Computed properties of TaSi3Ge4 (P-43m)

TaSi3Ge4 was modelled from SiGe (F-43m) by replacing 25% of the Si by Sn in an ordered pattern, then replacing Sn by Ta.

How was it computed?
Structure relaxed by LDA in the program GPAW. Relaxed separately: the machine-learned potential SevenNet-0 and revTPSS (VASP).

Computing times, on virtual CPUs of a shared server
Method | k-points | One run
LDA (GPAW) | 7×7×7 | 50 s on 2 CPUs
revTPSS (VASP) | 7×7×7 | not given
SevenNet-0 | n/a | under 1 s on 1 CPU
One run is the wall time to compute the 8-atom cell from scratch, at fixed geometry with those k-points, plus any analysis of its bands, orbitals and charges, which differs between methods.

The density of states is a broadened average over interpolated bands, and can be 20% or more from the value at the Fermi level itself.

Where are the atoms?
The crystal is cubic (P-43m). Its primitive cell in JSON:
{"lattice_angstrom": [[-5.6075, 0.0, 0.0], [0.0, 0.0, 5.6075], [0.0, 5.6075, 0.0]], "species": ["Ta", "Si", "Si", "Si", "Ge", "Ge", "Ge", "Ge"], "fractional": [[0.0, 0.0, 0.0], [0.5, 0.0, 0.5], [0.0, 0.5, 0.5], [0.5, 0.5, 0.0], [0.7443, 0.2557, 0.2557], [0.2557, 0.2557, 0.7443], [0.7443, 0.7443, 0.7443], [0.2557, 0.7443, 0.2557]]}

What does the calculation predict?
Formation energy (eV/atom): LDA gives 0.429, SevenNet-0 gives 0.309, revTPSS gives 0.466
Volume per atom (Å³): LDA gives 22.04, SevenNet-0 gives 22.93, revTPSS gives 22.70
Bulk modulus (GPa): LDA gives 82, SevenNet-0 gives 90
Density of states at E_F (states/eV per atom): LDA gives 0.44, revTPSS gives 0.45

It has no band gap in LDA, and the states at the Fermi level are mainly Ta d. The tight-binding model GFN1-xTB disagrees on the density of states at E_F, giving 0.72 states/eV per atom.

What is known of its stability?
At 0 K, LDA finds no imaginary vibration at the zone centre, though SevenNet-0 finds it unstable, with imaginary vibration in a supercell of 64 atoms (down to 33i cm⁻¹). In LDA it is unstable against its elements.